Relaxed structures: Sb2O5

Hydrostatic pressure was applied to Sb2O5. The atoms and the lattice relaxed at each pressure.

Sb2O5 (P21/c), relaxed in r2SCAN+rVV10:
{"group": "P2_1/c", "cell": {"a": 4.869, "b": 4.84, "c": 7.181, "beta": 110.46}, "sites": [["O", "2b", 0.5, 0, 0], ["O", "4e", 0.085, 0.6039, 0.6984], ["O", "4e", 0.3409, 0.0477, 0.608], ["Sb", "4e", 0.2861, 0.2184, 0.3304]]}

Sb2O5 (P21/c), at 2.5 GPa, relaxed in r2SCAN:
{"group": "P2_1/c", "cell": {"a": 9.718, "b": 4.833, "c": 7.168, "beta": 110.45}, "sites": [["O", "4e", 0.0424, 0.1036, 0.1979], ["O", "4e", 0.1704, 0.5476, 0.1079], ["O", "4e", 0.2503, 0.5003, 0.5001], ["O", "4e", 0.3295, 0.0477, 0.392], ["O", "4e", 0.4576, 0.6039, 0.3018], ["Sb", "4e", 0.1431, 0.7183, 0.8303], ["Sb", "4e", 0.3569, 0.2182, 0.6697]]}

Sb2O5 (P21/c), at 2.5 GPa, relaxed in PBEsol:
{"group": "P2_1/c", "cell": {"a": 9.718, "b": 4.854, "c": 7.185, "beta": 110.4}, "sites": [["O", "4e", 0.0445, 0.1119, 0.2009], ["O", "4e", 0.1698, 0.5419, 0.1057], ["O", "4e", 0.2461, 0.5047, 0.5064], ["O", "4e", 0.3319, 0.0493, 0.392], ["O", "4e", 0.4554, 0.6056, 0.3045], ["Sb", "4e", 0.1438, 0.7177, 0.8254], ["Sb", "4e", 0.3576, 0.2178, 0.667]]}

Sb2O5 (P21/c), at 2.5 GPa, relaxed in r2SCAN+rVV10:
{"group": "P2_1/c", "cell": {"a": 9.664, "b": 4.826, "c": 7.142, "beta": 110.4}, "sites": [["O", "4e", 0.0433, 0.1059, 0.1975], ["O", "4e", 0.1695, 0.5468, 0.1073], ["O", "4e", 0.2497, 0.0002, 0.0001], ["O", "4e", 0.3306, 0.0468, 0.3929], ["O", "4e", 0.4568, 0.6056, 0.3029], ["Sb", "4e", 0.1431, 0.7176, 0.8297], ["Sb", "4e", 0.3569, 0.2177, 0.6703]]}

Sb2O5 (P21/c), at 5 GPa, relaxed in r2SCAN:
{"group": "P2_1/c", "cell": {"a": 9.646, "b": 4.82, "c": 7.131, "beta": 110.37}, "sites": [["O", "4e", 0.0432, 0.1055, 0.1971], ["O", "4e", 0.1694, 0.5468, 0.1072], ["O", "4e", 0.2501, 0.5001, 0.5], ["O", "4e", 0.3306, 0.0468, 0.3928], ["O", "4e", 0.4568, 0.6056, 0.3029], ["Sb", "4e", 0.1432, 0.7176, 0.8297], ["Sb", "4e", 0.3568, 0.2175, 0.6703]]}

Sb2O5 (P21/c), at 5 GPa, relaxed in PBEsol:
{"group": "P2_1/c", "cell": {"a": 9.634, "b": 4.842, "c": 7.144, "beta": 110.32}, "sites": [["O", "4e", 0.0452, 0.114, 0.1998], ["O", "4e", 0.1686, 0.5402, 0.104], ["O", "4e", 0.246, 0.5062, 0.5072], ["O", "4e", 0.3332, 0.0491, 0.3923], ["O", "4e", 0.4542, 0.607, 0.3058], ["Sb", "4e", 0.144, 0.7169, 0.8236], ["Sb", "4e", 0.3577, 0.2172, 0.6667]]}

Sb2O5 (P21/c), at 5 GPa, relaxed in r2SCAN+rVV10:
{"group": "P2_1/c", "cell": {"a": 9.595, "b": 4.815, "c": 7.106, "beta": 110.34}, "sites": [["O", "4e", 0.044, 0.1076, 0.1965], ["O", "4e", 0.1684, 0.5461, 0.1065], ["O", "4e", 0.2498, 0.0001, 0.0001], ["O", "4e", 0.3316, 0.0461, 0.3936], ["O", "4e", 0.456, 0.6073, 0.3037], ["Sb", "4e", 0.1432, 0.717, 0.8291], ["Sb", "4e", 0.3568, 0.217, 0.6709]]}

Sb2O5 (P21/c), at 10 GPa, relaxed in r2SCAN:
{"group": "P2_1/c", "cell": {"a": 9.514, "b": 4.799, "c": 7.063, "beta": 110.27}, "sites": [["O", "4e", 0.0446, 0.1089, 0.1955], ["O", "4e", 0.1674, 0.5455, 0.1057], ["O", "4e", 0.2499, 0, 0], ["O", "4e", 0.3326, 0.0455, 0.3943], ["O", "4e", 0.4553, 0.6089, 0.3046], ["Sb", "4e", 0.1433, 0.7163, 0.8285], ["Sb", "4e", 0.3567, 0.2163, 0.6715]]}

Sb2O5 (P21/c), at 10 GPa, relaxed in PBEsol:
{"group": "P2_1/c", "cell": {"a": 9.46, "b": 4.824, "c": 7.072, "beta": 110.19}, "sites": [["O", "4e", 0.0461, 0.1197, 0.2001], ["O", "4e", 0.1663, 0.5334, 0.0985], ["O", "4e", 0.2438, 0.5138, 0.5123], ["O", "4e", 0.3367, 0.0509, 0.3913], ["O", "4e", 0.4514, 0.6063, 0.309], ["Sb", "4e", 0.1452, 0.716, 0.8155], ["Sb", "4e", 0.3581, 0.2169, 0.6628]]}

Sb2O5 (P21/c), at 10 GPa, relaxed in r2SCAN+rVV10:
{"group": "P2_1/c", "cell": {"a": 9.464, "b": 4.796, "c": 7.039, "beta": 110.26}, "sites": [["O", "4e", 0.0454, 0.1107, 0.1949], ["O", "4e", 0.1665, 0.5448, 0.1049], ["O", "4e", 0.2497, 0.0002, 0.0001], ["O", "4e", 0.3336, 0.0449, 0.3952], ["O", "4e", 0.4546, 0.6104, 0.3053], ["Sb", "4e", 0.1434, 0.7157, 0.8278], ["Sb", "4e", 0.3567, 0.2158, 0.6722]]}
